Relaxed structures: GaAl2BP4

One point defect at a time was put into GaAl2BP4: B vacancy; Ga-on-P antisite (next to 1 B). The perfect cell has 32 atoms. Its lattice was held, and the atoms relaxed.

A neutral B vacancy in GaAl2BP4 (P3m1), 32-atom cell, spin-polarized, relaxed in r2SCAN (VASP) (doubtful: the cell, or its vacuum, may be too small for this result):
31
Lattice="3.6957 -6.4012 0 -7.3915 0 0 0 0 -12.3421" pbc="T T T"
Al 0 -2.152 -12.254
P -3.695 -2.087 -10.092
P -1.877 -5.399 -9.994
P 1.877 -5.399 -9.994
P 0 -2.227 -9.839
Al -5.434 -3.262 -9.159
Al -1.957 -3.262 -9.159
Al 0 -6.397 -9.093
Al 0 -0.064 -9.019
P -4.804 -3.497 -6.86
P -2.587 -3.497 -6.86
P 0 -6.371 -6.713
P 0 -0.013 -6.606
B -2.036 -5.38 -6.021
B 2.036 -5.38 -6.021
B -3.695 -1.985 -6.003
P 0 -2.005 -4.354
P -1.882 -5.257 -4.068
P 1.883 -5.257 -4.068
P -3.695 -2.05 -4.056
Ga -1.765 -3.074 -3.294
Ga 1.765 -3.074 -3.294
Ga 0 -6.3 -3.243
Ga 0 -0.015 -3.176
P 0 -6.352 -0.905
P -1.822 -3.176 -0.907
P 1.823 -3.176 -0.907
P 0 -0.026 -0.832
Al -3.695 -2.107 -0.104
Al -1.857 -5.314 -0.023
Al 1.858 -5.314 -0.023

A neutral B vacancy in GaAl2BP4 (P3m1), 32-atom cell, spin-polarized, relaxed in PBEsol (VASP) (doubtful: the cell, or its vacuum, may be too small for this result):
31
Lattice="3.6815 -6.3765 0 -7.363 0 0 0 0 -12.3438" pbc="T T T"
Al 0 -2.148 -12.225
P -3.681 -2.065 -10.096
P -1.875 -5.384 -10.004
P 1.876 -5.384 -10.004
P 0 -2.217 -9.821
Al 0 -6.36 -9.073
Al -5.404 -3.255 -9.15
Al -1.959 -3.255 -9.15
Al 0 -0.057 -8.985
P -4.793 -3.497 -6.845
P -2.569 -3.497 -6.845
P 0 -6.34 -6.688
P 0 -0.024 -6.574
B -2.007 -5.366 -6.023
B 2.008 -5.366 -6.023
B -3.681 -1.975 -6.002
P 0 -1.992 -4.443
P -1.875 -5.229 -4.07
P 1.876 -5.229 -4.07
P -3.681 -2.042 -4.058
Ga -1.739 -3.045 -3.301
Ga 1.74 -3.045 -3.301
Ga 0 -6.269 -3.242
Ga 0 -0.031 -3.19
P 0 -6.327 -0.916
P -1.807 -3.159 -0.924
P 1.807 -3.159 -0.924
P 0 -0.041 -0.853
Al -3.681 -2.103 -0.107
Al -1.855 -5.293 -0.029
Al 1.856 -5.293 -0.029

A neutral Ga-on-P antisite (next to 1 B) in GaAl2BP4 (P3m1), 32-atom cell, spin-polarized, relaxed in r2SCAN (VASP):
{"group": "P3m1", "cell": {"a": 7.391, "c": 12.342}, "sites": [["Al", "1a", 0, 0, 0.999], ["Al", "1c", "2/3", "1/3", 0.7357], ["Al", "3d", 0.168, 0.336, 0.7396], ["Al", "3d", 0.5016, 0.0033, 0.9984], ["B", "1a", 0, 0, 0.5079], ["B", "3d", 0.0015, 0.5008, 0.4943], ["Ga", "1a", 0, 0, 0.3446], ["Ga", "1c", "2/3", "1/3", 0.2627], ["Ga", "3d", 0.1688, 0.3377, 0.2541], ["P", "1a", 0, 0, 0.8084], ["P", "1c", "2/3", "1/3", 0.0733], ["P", "1c", "2/3", "1/3", 0.5436], ["P", "3d", 0.0014, 0.5007, 0.3332], ["P", "3d", 0.168, 0.336, 0.5482], ["P", "3d", 0.1681, 0.3361, 0.0672], ["P", "3d", 0.5014, 0.0029, 0.8093]]}

A neutral Ga-on-P antisite (next to 1 B) in GaAl2BP4 (P3m1), 32-atom cell, spin-polarized, relaxed in PBEsol (VASP):
{"group": "P3m1", "cell": {"a": 7.363, "c": 12.344}, "sites": [["Al", "1a", 0, 0, 0.9984], ["Al", "1c", "2/3", "1/3", 0.734], ["Al", "3d", 0.1684, 0.3368, 0.7386], ["Al", "3d", 0.502, 0.004, 0.9983], ["B", "1a", 0, 0, 0.5092], ["B", "3d", 0.0015, 0.5008, 0.4945], ["Ga", "1a", 0, 0, 0.3463], ["Ga", "1c", "2/3", "1/3", 0.2634], ["Ga", "3d", 0.1685, 0.3369, 0.2542], ["P", "1a", 0, 0, 0.808], ["P", "1c", "2/3", "1/3", 0.075], ["P", "1c", "2/3", "1/3", 0.5419], ["P", "3d", 0.0016, 0.5008, 0.3338], ["P", "3d", 0.1681, 0.3363, 0.068], ["P", "3d", 0.1683, 0.3365, 0.547], ["P", "3d", 0.5018, 0.0036, 0.8095]]}
